Relaxed structures: MnZn

In MnZn, every Mn atom was replaced by Ti or Au. Each began in the structure of MnZn, and the atoms and the lattice relaxed within its symmetry.

AuZn (Pm-3m), held on the lattice of MnZn, relaxed in PBEsol (Quantum ESPRESSO):
{"group": "Pm-3m", "cell": {"a": 2.936}, "sites": [["Au", "1a", 0, 0, 0], ["Zn", "1b", 0.5, 0.5, 0.5]]}
